Relaxed structures: In6GaBi

In In6GaBi, a fraction x of the In atoms was replaced by Sn. Every composition used one cell of 8 atoms with 6 of these sites, and the atoms and the lattice relaxed.

In6GaBi (P4/mmm), relaxed in PBEsol (VASP):
{"group": "P4/mmm", "cell": {"a": 4.822, "c": 8.772}, "sites": [["Bi", "1d", 0.5, 0.5, 0.5], ["Ga", "1c", 0.5, 0.5, 0], ["In", "1a", 0, 0, 0], ["In", "1b", 0, 0, 0.5], ["In", "4i", 0, 0.5, 0.2353]]}

In4Sn2GaBi (P-4m2), relaxed in r2SCAN (VASP):
{"group": "P-4m2", "cell": {"a": 5.155, "c": 8.011}, "sites": [["Bi", "1c", 0.5, 0.5, 0.5], ["Ga", "1b", 0.5, 0.5, 0], ["In", "1a", 0, 0, 0], ["In", "1d", 0, 0, 0.5], ["In", "2g", 0, 0.5, 0.7661], ["Sn", "2g", 0, 0.5, 0.2328]]}

Sn6GaBi (P4/mmm), unstable to distortion according to a learned potential, relaxed in r2SCAN (VASP):
{"group": "P4/mmm", "cell": {"a": 4.93, "c": 8.844}, "sites": [["Bi", "1d", 0.5, 0.5, 0.5], ["Ga", "1c", 0.5, 0.5, 0], ["Sn", "1a", 0, 0, 0], ["Sn", "1b", 0, 0, 0.5], ["Sn", "4i", 0, 0.5, 0.2337]]}
